Relaxed structures: PtPd4Se8

One point defect at a time was put into PtPd4Se8: Pd vacancy (site 2 of 2); Pt vacancy. The perfect cell has 52 atoms. Its lattice was held, and the atoms relaxed.

PtPd4Se8 (R-3m), relaxed in PBEsol:
{"group": "R-3m", "cell": {"a": 7.357, "c": 17.916}, "sites": [["Pd", "3a", 0, 0, 0], ["Pd", "9e", 0, 0.5, 0], ["Pt", "3b", 0, 0, 0.5], ["Se", "6c", 0, 0, 0.2593], ["Se", "18h", 0.0199, 0.5099, 0.2564]]}

A neutral Pd vacancy (site 2 of 2) in PtPd4Se8 (R-3m), 52-atom cell, relaxed in r2SCAN:
{"group": "C2/m", "cell": {"a": 14.805, "b": 14.81, "c": 10.471, "beta": 90.03}, "sites": [["Pd", "2d", 0, 0.5, 0.5], ["Pd", "4e", 0.25, 0.25, 0], ["Pd", "4h", 0, 0.2266, 0.5], ["Pd", "4i", 0.2495, 0.5, 0.9989], ["Pd", "8j", 0.1252, 0.3751, 0.251], ["Pd", "8j", 0.1273, 0.1263, 0.253], ["Pt", "4g", 0, 0.2477, 0], ["Pt", "4i", 0.2449, 0, 0.5025], ["Se", "4i", 0.0094, 0.5, 0.2606], ["Se", "4i", 0.0152, 0, 0.2573], ["Se", "4i", 0.2379, 0, 0.2562], ["Se", "4i", 0.2392, 0.5, 0.2523], ["Se", "8j", 0.0117, 0.2498, 0.247], ["Se", "8j", 0.1226, 0.3828, 0.4903], ["Se", "8j", 0.1282, 0.1314, 0.0121], ["Se", "8j", 0.1283, 0.3659, 0.0124], ["Se", "8j", 0.1427, 0.1343, 0.4886], ["Se", "8j", 0.2429, 0.2525, 0.241]]}

A neutral Pd vacancy (site 2 of 2) in PtPd4Se8 (R-3m), 52-atom cell, relaxed in PBEsol:
{"group": "C2/m", "cell": {"a": 14.657, "b": 14.714, "c": 10.384, "beta": 90.32}, "sites": [["Pd", "2d", 0, 0.5, 0.5], ["Pd", "4e", 0.25, 0.25, 0], ["Pd", "4h", 0, 0.2301, 0.5], ["Pd", "4i", 0.2486, 0.5, 0.9972], ["Pd", "8j", 0.125, 0.3751, 0.2513], ["Pd", "8j", 0.1269, 0.1266, 0.255], ["Pt", "4g", 0, 0.2475, 0], ["Pt", "4i", 0.244, 0, 0.5038], ["Se", "4i", 0.0093, 0.5, 0.2607], ["Se", "4i", 0.0148, 0, 0.2582], ["Se", "4i", 0.2376, 0, 0.2568], ["Se", "4i", 0.2391, 0.5, 0.2506], ["Se", "8j", 0.0113, 0.2503, 0.2486], ["Se", "8j", 0.1219, 0.3818, 0.4909], ["Se", "8j", 0.1286, 0.1307, 0.0145], ["Se", "8j", 0.1287, 0.3661, 0.0129], ["Se", "8j", 0.1437, 0.137, 0.4912], ["Se", "8j", 0.2427, 0.2524, 0.2422]]}

A neutral Pt vacancy in PtPd4Se8 (R-3m), 52-atom cell, relaxed in r2SCAN:
{"group": "R-3m", "cell": {"a": 14.81, "c": 18.129}, "sites": [["Pd", "3a", 0, 0, 0], ["Pd", "9e", 0, 0.5, 0], ["Pd", "18f", 0, 0.2493, 0], ["Pd", "18h", 0.0835, 0.1671, 0.6668], ["Pt", "9d", 0, 0.5, 0.5], ["Se", "6c", 0, 0, 0.2605], ["Se", "18h", 0.0002, 0.5001, 0.7407], ["Se", "18h", 0.084, 0.168, 0.405], ["Se", "18h", 0.0883, 0.1766, 0.9222], ["Se", "36i", 0.0111, 0.2566, 0.7444]]}

A neutral Pt vacancy in PtPd4Se8 (R-3m), 52-atom cell, relaxed in PBEsol:
{"group": "R-3m", "cell": {"a": 14.714, "c": 17.916}, "sites": [["Pd", "3a", 0, 0, 0], ["Pd", "9e", 0, 0.5, 0], ["Pd", "18f", 0, 0.2492, 0], ["Pd", "18h", 0.0835, 0.167, 0.6644], ["Pt", "9d", 0, 0.5, 0.5], ["Se", "6c", 0, 0, 0.2631], ["Se", "18h", 0.0011, 0.5006, 0.7416], ["Se", "18h", 0.0847, 0.1694, 0.407], ["Se", "18h", 0.088, 0.1761, 0.9228], ["Se", "36i", 0.011, 0.2555, 0.743]]}
